YHfC4 (Pmmm)

The starting structure is that of YB2 (P6/mmm), with half of the Y replaced by Hf and B replaced by C in one ordered arrangement.

Method
Quantum ESPRESSO relaxed the cell in PBEsol, with GBRV 1.5 ultrasoft PBEsol pseudopotentials, cutoffs of 45 Ry for the orbitals and 360 Ry for the density, and Gaussian smearing of 0.1 eV. A copy was also relaxed with the machine-learned potential PET-OMat-S.

Computing times, on virtual CPUs of a shared server
Method | k-points | One run
PBEsol (Quantum ESPRESSO) | 15×11×7 | 67 s on 4 CPUs
PET-OMat-S | n/a | under 1 s on 1 CPU
One run is the wall time to compute the 6-atom cell from scratch, at fixed geometry with those k-points, plus any analysis of its bands, orbitals and charges, which differs between methods.

The density of states is a broadened average over interpolated bands, and can be 20% or more from the value at the Fermi level itself. The formation energy's elemental references include diamond-cubic C.

Structure
data_YHfC4
_symmetry_space_group_name_H-M 'Pmmm'
_symmetry_Int_Tables_number 47
_cell_length_a 2.733
_cell_length_b 3.619
_cell_length_c 6.118
_cell_angle_alpha 90
_cell_angle_beta 90
_cell_angle_gamma 90
loop_
_atom_site_label
_atom_site_fract_x
_atom_site_fract_y
_atom_site_fract_z
C1 0.5 0.5 0.2473
C2 0 0.5 0.3743
Y1 0 0 0
Hf1 0.5 0 0.5

Stability
At 0 K, PBEsol finds no imaginary vibration at the zone centre, though PET-OMat-S finds a vibration that is very soft or unstable. In PBEsol it is unstable against its elements.

Properties
Property | Method and value
Formation energy (eV/atom) | PBEsol gives 0.190, PET-OMat-S gives 0.252
Bulk modulus (GPa) | PET-OMat-S gives 173
Density of states within 0.4 eV of E_F (states/eV per atom) | PBEsol gives 0.20